Relaxed structures: CoNi3Al4

The amount of Pt in strained CoNi3Al4 was varied, by putting it in place of one Ni atom (next to 8 Al and 6 Ni) in cells of 32 and 16 atoms. In each cell the atoms and the lattice normal to the strained plane relaxed.

CoNi3Al4 (P4/mmm), under +1.5% of biaxial strain in the (001) plane, relaxed in PBEsol (VASP):
{"group": "P4/mmm", "cell": {"a": 4.099, "c": 5.595}, "sites": [["Al", "4i", 0, 0.5, 0.2519], ["Co", "1b", 0, 0, 0.5], ["Ni", "1a", 0, 0, 0], ["Ni", "1c", 0.5, 0.5, 0], ["Ni", "1d", 0.5, 0.5, 0.5]]}

Pt substituting for Ni (next to 8 Al and 6 Ni) in CoNi3Al4 (P4/mmm), under +1.5% of biaxial strain in the (001) plane, 8.33% Pt, spin-polarized, relaxed in PBEsol (VASP):
{"group": "I4/mmm", "cell": {"a": 8.199, "c": 11.312}, "sites": [["Al", "16n", 0, 0.2491, 0.3748], ["Al", "16n", 0, 0.2563, 0.1292], ["Co", "8f", 0.25, 0.25, 0.25], ["Ni", "2b", 0, 0, 0.5], ["Ni", "4c", 0, 0.5, 0], ["Ni", "4d", 0, 0.5, 0.25], ["Ni", "4e", 0, 0, 0.2503], ["Ni", "8h", 0.2493, 0.2493, 0], ["Pt", "2a", 0, 0, 0]]}

Pt substituting for Ni (next to 8 Al and 6 Ni) in CoNi3Al4 (P4/mmm), under +1.5% of biaxial strain in the (001) plane, 16.7% Pt, spin-polarized, relaxed in PBEsol (VASP):
{"group": "I4/mmm", "cell": {"a": 5.797, "c": 11.451}, "sites": [["Al", "16m", 0.2426, 0.2426, 0.3713], ["Co", "4d", 0, 0.5, 0.25], ["Ni", "2b", 0, 0, 0.5], ["Ni", "4c", 0, 0.5, 0], ["Ni", "4e", 0, 0, 0.2438], ["Pt", "2a", 0, 0, 0]]}
